Crystal record: RbPbBrCl2 (P4/mmm)

This crystal was modelled from CsSnBrI2 (P4/mmm; itself made from CsSnI3 by substitution) by replacing I by Cl, then replacing Sn by Pb, then replacing Cs by Rb.

How was it computed?
Structure relaxed by PBEsol in the program Quantum ESPRESSO. Also run on that structure: the hybrid HSE06@PBE (GPAW). Relaxed separately: the machine-learned potential SevenNet-l3i5.

Computing times, on virtual CPUs of a shared server
Method | k-points | One run
PBEsol (Quantum ESPRESSO) | 4×4×4 | 2.8 min on 1 CPU
HSE06@PBE (GPAW) | 3×3×2 | not given
SevenNet-l3i5 | n/a | under 1 s on 1 CPU
One run is the wall time to compute the 5-atom cell from scratch, at fixed geometry with those k-points, plus any analysis of its bands, orbitals and charges, which differs between methods.

A machine-learned potential finds that this structure, once disturbed, distorts and gains at least 48 meV per atom. Spin-orbit coupling is left out of the properties listed below, though the crystal holds Pb. The formation energy's elemental references include the Br2 molecule.

Where are the atoms?
The crystal is tetragonal, P4/mmm (No. 123), with a = 5.595 Å, c = 5.895 Å. Its sites are Br 1b (0, 0, 1/2); Pb 1a (0, 0, 0); Cl 2f (0, 1/2, 0); Rb 1d (1/2, 1/2, 1/2). Pb has 2 Br at 2.95 and 4 Cl at 2.80 Å.

What does the calculation predict?
Method | Band gap (eV) | Formation energy (eV/atom) | Volume per atom (Å³) | Bulk modulus (GPa)
PBEsol | 1.50 | −1.439 | 36.91 | n/a
HSE06@PBE | 2.20 | n/a | n/a | n/a
SevenNet-l3i5 | n/a | −1.451 | 39.06 | 20

In PBEsol the gap is direct; the valence edge is mainly Cl p, Pb s and Br p; the conduction edge is mainly Pb p.

What is known of its stability?
At 0 K, SevenNet-l3i5 finds it unstable, with imaginary vibration at the zone centre (down to 34i cm⁻¹).